Relaxed structures: Zr8Co2NiPd

In Zr8Co2NiPd, every Pd atom was replaced by Fe, Cu or Pt. Each began in the structure of Zr8Co2NiPd, and the atoms and the lattice relaxed within its symmetry.

Zr8Co2NiPd (P422), relaxed in AM05 (VASP):
{"group": "P422", "cell": {"a": 6.399, "c": 5.296}, "sites": [["Co", "1a", 0, 0, 0], ["Co", "1d", 0.5, 0.5, 0.5], ["Ni", "1c", 0.5, 0.5, 0], ["Pd", "1b", 0, 0, 0.5], ["Zr", "8p", 0.1686, 0.3396, 0.7553]]}

Zr8Co2NiPd (P422), relaxed in MS-PBEl (VASP):
{"group": "P422", "cell": {"a": 6.44, "c": 5.398}, "sites": [["Co", "1a", 0, 0, 0], ["Co", "1d", 0.5, 0.5, 0.5], ["Ni", "1c", 0.5, 0.5, 0], ["Pd", "1b", 0, 0, 0.5], ["Zr", "8p", 0.1699, 0.3382, 0.7554]]}

Zr8Co2NiPd (P422), relaxed in HSE03 (our DFT code):
{"group": "P422", "cell": {"a": 6.403, "c": 5.458}, "sites": [["Co", "1a", 0, 0, 0], ["Co", "1d", 0.5, 0.5, 0.5], ["Ni", "1c", 0.5, 0.5, 0], ["Pd", "1b", 0, 0, 0.5], ["Zr", "8p", 0.1713, 0.3372, 0.756]]}

Zr8Co2FeNi (P422), relaxed in r2SCAN (our DFT code):
{"group": "P422", "cell": {"a": 6.309, "c": 5.567}, "sites": [["Co", "1a", 0, 0, 0], ["Co", "1d", 0.5, 0.5, 0.5], ["Fe", "1b", 0, 0, 0.5], ["Ni", "1c", 0.5, 0.5, 0], ["Zr", "8p", 0.1712, 0.3218, 0.7481]]}

Zr8Co2FeNi (P422), relaxed in PBEsol (our DFT code):
{"group": "P422", "cell": {"a": 6.275, "c": 5.401}, "sites": [["Co", "1a", 0, 0, 0], ["Co", "1d", 0.5, 0.5, 0.5], ["Fe", "1b", 0, 0, 0.5], ["Ni", "1c", 0.5, 0.5, 0], ["Zr", "8p", 0.1668, 0.327, 0.7483]]}

Zr8Co2FeNi (P422), relaxed in HSE03 (our DFT code):
{"group": "P422", "cell": {"a": 6.268, "c": 5.619}, "sites": [["Co", "1a", 0, 0, 0], ["Co", "1d", 0.5, 0.5, 0.5], ["Fe", "1b", 0, 0, 0.5], ["Ni", "1c", 0.5, 0.5, 0], ["Zr", "8p", 0.172, 0.3197, 0.7479]]}

Zr8Co2CuNi (P422), relaxed in PBEsol (our DFT code):
{"group": "P422", "cell": {"a": 6.396, "c": 5.208}, "sites": [["Co", "1a", 0, 0, 0], ["Co", "1d", 0.5, 0.5, 0.5], ["Cu", "1b", 0, 0, 0.5], ["Ni", "1c", 0.5, 0.5, 0], ["Zr", "8p", 0.167, 0.3378, 0.7512]]}

Zr8Co2CuNi (P422), relaxed in HSE03 (our DFT code):
{"group": "P422", "cell": {"a": 6.402, "c": 5.384}, "sites": [["Co", "1a", 0, 0, 0], ["Co", "1d", 0.5, 0.5, 0.5], ["Cu", "1b", 0, 0, 0.5], ["Ni", "1c", 0.5, 0.5, 0], ["Zr", "8p", 0.1705, 0.3358, 0.7522]]}

Zr8Co2NiPt (P422), relaxed in PBEsol (our DFT code):
{"group": "P422", "cell": {"a": 6.404, "c": 5.311}, "sites": [["Co", "1a", 0, 0, 0], ["Co", "1d", 0.5, 0.5, 0.5], ["Ni", "1c", 0.5, 0.5, 0], ["Pt", "1b", 0, 0, 0.5], ["Zr", "8p", 0.1685, 0.3392, 0.7552]]}

Zr8Co2NiPt (P422), relaxed in AM05 (VASP):
{"group": "P422", "cell": {"a": 6.402, "c": 5.308}, "sites": [["Co", "1a", 0, 0, 0], ["Co", "1d", 0.5, 0.5, 0.5], ["Ni", "1c", 0.5, 0.5, 0], ["Pt", "1b", 0, 0, 0.5], ["Zr", "8p", 0.1684, 0.339, 0.755]]}

Zr8Co2NiPt (P422), relaxed in MS-PBEl (VASP):
{"group": "P422", "cell": {"a": 6.442, "c": 5.406}, "sites": [["Co", "1a", 0, 0, 0], ["Co", "1d", 0.5, 0.5, 0.5], ["Ni", "1c", 0.5, 0.5, 0], ["Pt", "1b", 0, 0, 0.5], ["Zr", "8p", 0.1696, 0.3371, 0.7547]]}

Zr8Co2NiPt (P422), relaxed in HSE06 (our DFT code):
{"group": "P422", "cell": {"a": 6.396, "c": 5.495}, "sites": [["Co", "1a", 0, 0, 0], ["Co", "1d", 0.5, 0.5, 0.5], ["Ni", "1c", 0.5, 0.5, 0], ["Pt", "1b", 0, 0, 0.5], ["Zr", "8p", 0.1723, 0.3345, 0.7553]]}

Zr8Co2NiPt (P422), relaxed in HSE03 (our DFT code):
{"group": "P422", "cell": {"a": 6.405, "c": 5.477}, "sites": [["Co", "1a", 0, 0, 0], ["Co", "1d", 0.5, 0.5, 0.5], ["Ni", "1c", 0.5, 0.5, 0], ["Pt", "1b", 0, 0, 0.5], ["Zr", "8p", 0.1715, 0.3354, 0.7552]]}
